Crystal record: Mg2Rh (P-3m1)

This crystal was built from Mg2Pd (P-3m1) by replacing Pd by Rh.

Structure relaxed by r2SCAN in our DFT code. Relaxed separately: PBEsol (our DFT code).

Computing times, on virtual CPUs of a shared AMD EPYC server
Method | k-points | One run
r2SCAN (our DFT code) | 9×9×6 | 37 s on 1 CPU
r2SCAN (VASP) | 9×9×6 | not given
PBEsol (our DFT code) | 9×9×6 | 25 s on 1 CPU
r2SCAN+rVV10 (our DFT code) | 9×9×6 | 24 s on 1 CPU
MS1 (VASP) | 9×9×6 | not given
HSE06 (our DFT code) | 7×7×5 | 61 s on 2 CPUs
One run is the wall time to compute the 6-atom cell from scratch, at fixed geometry with those k-points, plus any analysis of its bands, orbitals and charges, which differs between methods.

The plasma energy is the unscreened one, from the bands' slopes on the Fermi surface, which was sampled on a fine grid of its own, and not on the k-mesh. It is not the plasmon's energy, which is shifted by transitions between bands. Among metals that have been measured, Drude fits to optical data mostly come within 10% of such values for simple and noble metals. They are up to about 40% lower for transition metals and their compounds, and lower still for strongly correlated ones. The mean over directions is a root mean square. The product ρλ of resistivity and mean free path follows from the Fermi surface alone, which was sampled on a fine grid of its own, and not on the k-mesh. It assumes one mean free path λ for all electrons, and gives neither ρ nor λ by itself. The smaller it is, the less resistivity a thin film's or wire's surfaces add. As a guide to real films it is rough: among metals that have been measured, fits to resistivity against thickness match it for some, and are larger for most, at times tenfold. The mean over directions is a harmonic one.

The crystal is trigonal (P-3m1). Its primitive cell in extended XYZ format, in Å:
6
Lattice="4.4971 0 0 -2.2486 3.8946 0 0 0 5.5862" pbc="T T T"
Mg 0 0 0
Mg 0 0 2.793
Mg 0 2.596 1.146
Mg 2.249 1.298 4.44
Rh 0 2.596 3.86
Rh 2.249 1.298 1.726

Property | r2SCAN | PBEsol
Formation energy (eV/atom) | −0.366 | −0.306
Volume per atom (Å³) | 16.31 | 16.18
Drude plasma energy (mean over directions), in eV | 5.21 | 5.12
Resistivity times mean free path, ρλ (mean over directions), in 10⁻¹⁶ Ω m² | 12.1 | 11.9

It has no band gap in r2SCAN. It has none in HSE06 either.

At 0 K, PBEsol finds no imaginary vibration in a supercell of 108 atoms.